Relaxed structures: Ca2ScMoO6

The amount of N in Ca2ScMoO6 was varied, by putting it in place of one O atom (4-fold site) in cells of 20 and 10 atoms. In each cell the atoms and the lattice relaxed.

N substituting for O (4-fold site) in Ca2ScMoO6 (C2/m), 8.33% N, spin-polarized, relaxed in PBEsol:
20
Lattice="-4.7696 2.7722 -0.0156 -4.7998 -2.8237 0.0386 3.052 -0.0709 8.9448" pbc="T T T"
Sc -4.796 2.661 0.012
O -5.987 1.196 0.813
O -6.024 -1.519 0.997
Ca -3.127 -0.125 1.093
O -8.278 -0.018 1.652
Mo -6.426 -0.052 2.242
O -4.592 -0.126 2.865
O -2.031 -1.377 3.512
Ca -0.116 0.17 3.502
O -2.098 1.473 3.567
Sc -3.264 -0.01 4.501
O -4.448 1.519 5.265
O -4.408 -1.323 5.495
Ca -6.369 -0.094 5.541
O -1.908 0.111 6.073
Mo -0.135 -0.201 6.819
O 1.75 0.006 7.319
Ca -3.353 -0.381 7.847
N -0.578 -1.51 7.929
O -0.496 1.206 8.133

N substituting for O (4-fold site) in Ca2ScMoO6 (C2/m), 8.33% N, spin-polarized, relaxed in r2SCAN:
20
Lattice="-4.7766 2.7939 -0.0108 -4.8074 -2.8467 0.0471 3.0444 -0.0764 9.0015" pbc="T T T"
Sc -4.817 2.667 0.015
O -6 1.211 0.8
O -6.01 -1.542 1.001
Ca -3.109 -0.109 1.125
O -8.27 -0.036 1.674
Mo -6.437 -0.058 2.266
O -4.627 -0.104 2.882
Ca -0.131 0.154 3.528
O -2.055 -1.378 3.553
O -2.116 1.479 3.604
Sc -3.268 -0.019 4.546
O -4.465 1.536 5.323
O -4.425 -1.331 5.521
Ca -6.404 -0.104 5.567
O -1.916 0.11 6.132
Mo -0.147 -0.216 6.873
O 1.738 0.009 7.361
Ca -3.361 -0.396 7.92
N -0.583 -1.514 7.974
O -0.502 1.208 8.181

N substituting for O (4-fold site) in Ca2ScMoO6 (C2/m), 16.7% N, spin-polarized, relaxed in PBEsol:
10
Lattice="-1.5107 2.9432 -4.6428 -1.5401 -2.693 -4.4773 -3.2457 -0.1501 4.5674" pbc="T T T"
Ca -2.994 -0.087 -5.579
Sc -1.529 2.847 -4.582
O -2.583 1.363 -3.877
O -2.846 -1.371 -3.494
O -4.987 0.252 -2.963
Mo -3.189 -0.058 -2.151
O -1.377 0.165 -1.619
O -3.546 1.71 -1.32
N -3.795 -1.089 -0.87
Ca -2.999 -0.338 1.324

N substituting for O (4-fold site) in Ca2ScMoO6 (C2/m), 16.7% N, spin-polarized, relaxed in r2SCAN:
10
Lattice="-1.5118 2.965 -4.6729 -1.5466 -2.7035 -4.4985 -3.2628 -0.1604 4.596" pbc="T T T"
Ca -3.013 -0.082 -5.61
Sc -1.535 2.862 -4.61
O -2.584 1.38 -3.905
O -2.852 -1.372 -3.505
O -5.001 0.248 -2.98
Mo -3.204 -0.064 -2.155
O -1.387 0.173 -1.627
O -3.565 1.712 -1.328
N -3.799 -1.093 -0.882
Ca -3.017 -0.344 1.34
